Relaxed structures: PdCu

Hydrostatic pressure was applied to PdCu. The atoms and the lattice relaxed at each pressure.

PdCu (Pm-3m), at 5 GPa, relaxed in PBEsol (our DFT code):
{"group": "Pm-3m", "cell": {"a": 2.937}, "sites": [["Cu", "1a", 0, 0, 0], ["Pd", "1b", 0.5, 0.5, 0.5]]}

PdCu (Pm-3m), at 5 GPa, relaxed in PBE (VASP):
{"group": "Pm-3m", "cell": {"a": 2.985}, "sites": [["Cu", "1a", 0, 0, 0], ["Pd", "1b", 0.5, 0.5, 0.5]]}

PdCu (Pm-3m), at 5 GPa, relaxed in r2SCAN (our DFT code):
{"group": "Pm-3m", "cell": {"a": 2.953}, "sites": [["Cu", "1a", 0, 0, 0], ["Pd", "1b", 0.5, 0.5, 0.5]]}

PdCu (Pm-3m), at 10 GPa, relaxed in PBEsol (our DFT code):
{"group": "Pm-3m", "cell": {"a": 2.915}, "sites": [["Cu", "1a", 0, 0, 0], ["Pd", "1b", 0.5, 0.5, 0.5]]}

PdCu (Pm-3m), at 10 GPa, relaxed in PBE (VASP):
{"group": "Pm-3m", "cell": {"a": 2.959}, "sites": [["Cu", "1a", 0, 0, 0], ["Pd", "1b", 0.5, 0.5, 0.5]]}

PdCu (Pm-3m), at 10 GPa, relaxed in r2SCAN (our DFT code):
{"group": "Pm-3m", "cell": {"a": 2.93}, "sites": [["Cu", "1a", 0, 0, 0], ["Pd", "1b", 0.5, 0.5, 0.5]]}

PdCu (Pm-3m), at 20 GPa, relaxed in PBEsol (our DFT code):
{"group": "Pm-3m", "cell": {"a": 2.877}, "sites": [["Cu", "1a", 0, 0, 0], ["Pd", "1b", 0.5, 0.5, 0.5]]}

PdCu (Pm-3m), at 20 GPa, relaxed in PBE (VASP):
{"group": "Pm-3m", "cell": {"a": 2.916}, "sites": [["Cu", "1a", 0, 0, 0], ["Pd", "1b", 0.5, 0.5, 0.5]]}

PdCu (Pm-3m), at 20 GPa, relaxed in r2SCAN (our DFT code):
{"group": "Pm-3m", "cell": {"a": 2.89}, "sites": [["Cu", "1a", 0, 0, 0], ["Pd", "1b", 0.5, 0.5, 0.5]]}
